Relaxed structures: Sc5Al3

Films of Sc5Al3 with (110) faces were cut to different thicknesses. Each has the bulk's composition, and bare surfaces. Indices refer to the conventional cell of the ordered crystal (P4/mmm). On the cubic axes of the simpler crystal in which Al and Sc aren't told apart, (110) is of the type {100}. The in-plane lattice was held at the bulk's, and all atoms relaxed.

The (110) surface of Sc5Al3 (P4/mmm), 4.4 Å film, relaxed in r2SCAN:
16
Lattice="16.9811 0 0 0 4.4208 0 0 0 15.209" pbc="T T F"
Sc 0 2.21 6.25
Sc 6.438 0 6.542
Sc 10.543 0 6.542
Sc 3.902 2.21 6.513
Sc 13.08 2.21 6.513
Al 1.912 0 6.687
Al 15.069 0 6.687
Al 8.491 2.21 6.68
Al 8.491 0 8.529
Al 1.912 2.21 8.522
Al 15.069 2.21 8.522
Sc 3.902 0 8.696
Sc 13.08 0 8.696
Sc 6.438 2.21 8.668
Sc 10.543 2.21 8.668
Sc 0 0 8.959

The (110) surface of Sc5Al3 (P4/mmm), 4.4 Å film, relaxed in PBEsol:
16
Lattice="16.5273 0 0 0 4.4179 0 0 0 15.209" pbc="T T F"
Sc 0 2.209 6.366
Sc 3.924 2.209 6.541
Sc 12.604 2.209 6.541
Sc 6.281 0 6.553
Sc 10.247 0 6.553
Al 8.264 2.209 6.618
Al 1.95 0 6.667
Al 14.578 0 6.667
Al 1.95 2.209 8.542
Al 14.578 2.209 8.542
Al 8.264 0 8.591
Sc 3.924 0 8.668
Sc 12.604 0 8.668
Sc 6.281 2.209 8.656
Sc 10.247 2.209 8.656
Sc 0 0 8.843

The (110) surface of Sc5Al3 (P4/mmm), 6.6 Å film, relaxed in r2SCAN:
24
Lattice="16.9811 0 0 0 4.4208 0 0 0 17.418" pbc="T T F"
Sc 0 2.21 6.411
Sc 6.588 0 6.468
Sc 10.393 0 6.468
Sc 3.864 2.21 6.476
Sc 13.117 2.21 6.476
Al 1.986 0 6.609
Al 14.995 0 6.609
Al 8.491 2.21 6.622
Sc 0 0 8.709
Sc 4.111 0 8.709
Al 8.491 0 8.709
Sc 12.87 0 8.709
Al 2.006 2.21 8.709
Sc 6.39 2.21 8.709
Sc 10.591 2.21 8.709
Al 14.975 2.21 8.709
Al 1.986 0 10.809
Al 14.995 0 10.809
Al 8.491 2.21 10.796
Sc 3.864 2.21 10.942
Sc 13.117 2.21 10.942
Sc 6.588 0 10.95
Sc 10.393 0 10.95
Sc 0 2.21 11.007

The (110) surface of Sc5Al3 (P4/mmm), 6.6 Å film, relaxed in PBEsol:
24
Lattice="16.5273 0 0 0 4.4179 0 0 0 17.418" pbc="T T F"
Sc 0 2.209 6.439
Sc 6.372 0 6.496
Sc 10.156 0 6.496
Sc 3.805 2.209 6.502
Sc 12.723 2.209 6.502
Al 1.954 0 6.608
Al 14.573 0 6.608
Al 8.264 2.209 6.65
Sc 0 0 8.709
Sc 4.052 0 8.709
Al 8.264 0 8.709
Sc 12.475 0 8.709
Al 1.97 2.209 8.709
Sc 6.183 2.209 8.709
Sc 10.345 2.209 8.709
Al 14.557 2.209 8.709
Al 1.954 0 10.81
Al 14.573 0 10.81
Al 8.264 2.209 10.768
Sc 6.372 0 10.922
Sc 10.156 0 10.922
Sc 3.805 2.209 10.916
Sc 12.723 2.209 10.916
Sc 0 2.209 10.979

The (110) surface of Sc5Al3 (P4/mmm), 8.8 Å film, relaxed in r2SCAN:
32
Lattice="16.9811 0 0 0 4.4208 0 0 0 19.627" pbc="T T F"
Sc 0 2.21 6.379
Sc 6.562 0 6.491
Sc 10.419 0 6.491
Sc 3.879 2.21 6.473
Sc 13.102 2.21 6.473
Al 1.97 0 6.607
Al 15.011 0 6.607
Al 8.491 2.21 6.618
Sc 4.025 0 8.661
Al 8.491 0 8.72
Sc 12.956 0 8.661
Al 2.007 2.21 8.667
Sc 6.432 2.21 8.668
Sc 10.549 2.21 8.668
Al 14.974 2.21 8.667
Sc 0 0 8.759
Sc 0 2.21 10.868
Al 8.491 2.21 10.907
Al 2.007 0 10.96
Sc 6.432 0 10.959
Sc 10.549 0 10.959
Al 14.974 0 10.96
Sc 4.025 2.21 10.966
Sc 12.956 2.21 10.966
Al 8.491 0 13.009
Al 1.97 2.21 13.02
Al 15.011 2.21 13.02
Sc 6.562 2.21 13.136
Sc 10.419 2.21 13.136
Sc 0 0 13.248
Sc 3.879 0 13.154
Sc 13.102 0 13.154

The (110) surface of Sc5Al3 (P4/mmm), 8.8 Å film, relaxed in PBEsol:
32
Lattice="16.5273 0 0 0 4.4179 0 0 0 19.627" pbc="T T F"
Sc 0 2.209 6.4
Sc 6.359 0 6.506
Sc 10.168 0 6.506
Sc 3.81 2.209 6.492
Sc 12.718 2.209 6.492
Al 1.93 0 6.593
Al 14.598 0 6.593
Al 8.264 2.209 6.618
Sc 3.956 0 8.669
Al 8.264 0 8.736
Sc 12.571 0 8.669
Al 1.968 2.209 8.687
Sc 6.237 2.209 8.672
Sc 10.291 2.209 8.672
Al 14.559 2.209 8.687
Sc 0 0 8.759
Al 1.968 0 10.94
Al 14.559 0 10.94
Sc 0 2.209 10.868
Al 8.264 2.209 10.891
Sc 6.237 0 10.955
Sc 10.291 0 10.955
Sc 3.956 2.209 10.958
Sc 12.571 2.209 10.958
Al 8.264 0 13.009
Al 1.93 2.209 13.034
Al 14.598 2.209 13.034
Sc 3.81 0 13.135
Sc 12.718 0 13.135
Sc 6.359 2.209 13.121
Sc 10.168 2.209 13.121
Sc 0 0 13.227

The (110) surface of Sc5Al3 (P4/mmm), 11.0 Å film, relaxed in r2SCAN:
40
Lattice="16.9811 0 0 0 4.4208 0 0 0 21.836" pbc="T T F"
Sc 0 2.21 6.407
Sc 6.565 0 6.474
Sc 10.416 0 6.474
Sc 3.881 2.21 6.473
Sc 13.1 2.21 6.473
Al 1.968 0 6.615
Al 15.014 0 6.615
Al 8.491 2.21 6.595
Sc 4.049 0 8.664
Al 8.491 0 8.688
Sc 12.932 0 8.664
Al 2.005 2.21 8.664
Sc 6.441 2.21 8.666
Sc 10.54 2.21 8.666
Al 14.976 2.21 8.664
Sc 0 0 8.76
Al 2.023 0 10.918
Sc 6.516 0 10.918
Sc 10.465 0 10.918
Al 14.958 0 10.918
Sc 0 2.21 10.918
Sc 3.955 2.21 10.918
Al 8.491 2.21 10.918
Sc 13.027 2.21 10.918
Sc 0 0 13.076
Al 8.491 0 13.149
Sc 4.049 0 13.172
Sc 12.932 0 13.172
Al 2.005 2.21 13.172
Sc 6.441 2.21 13.17
Sc 10.54 2.21 13.17
Al 14.976 2.21 13.172
Al 1.968 0 15.221
Al 15.014 0 15.221
Al 8.491 2.21 15.241
Sc 6.565 0 15.362
Sc 10.416 0 15.362
Sc 0 2.21 15.429
Sc 3.881 2.21 15.363
Sc 13.1 2.21 15.363

The (110) surface of Sc5Al3 (P4/mmm), 11.0 Å film, relaxed in PBEsol:
40
Lattice="16.5273 0 0 0 4.4179 0 0 0 21.836" pbc="T T F"
Sc 0 2.209 6.43
Sc 6.36 0 6.494
Sc 10.167 0 6.494
Sc 3.823 2.209 6.499
Sc 12.704 2.209 6.499
Al 1.931 0 6.613
Al 14.596 0 6.613
Al 8.264 2.209 6.591
Sc 3.98 0 8.675
Al 8.264 0 8.701
Sc 12.547 0 8.675
Al 1.966 2.209 8.677
Sc 6.249 2.209 8.672
Sc 10.278 2.209 8.672
Al 14.562 2.209 8.677
Sc 0 0 8.761
Al 1.982 0 10.918
Sc 6.32 0 10.918
Sc 10.207 0 10.918
Al 14.545 0 10.918
Sc 0 2.209 10.918
Sc 3.88 2.209 10.918
Al 8.264 2.209 10.918
Sc 12.647 2.209 10.918
Sc 0 0 13.075
Al 8.264 0 13.135
Sc 3.98 0 13.161
Sc 12.547 0 13.161
Al 1.966 2.209 13.159
Sc 6.249 2.209 13.164
Sc 10.278 2.209 13.164
Al 14.562 2.209 13.159
Al 1.931 0 15.223
Al 14.596 0 15.223
Al 8.264 2.209 15.245
Sc 6.36 0 15.342
Sc 10.167 0 15.342
Sc 3.823 2.209 15.337
Sc 12.704 2.209 15.337
Sc 0 2.209 15.407
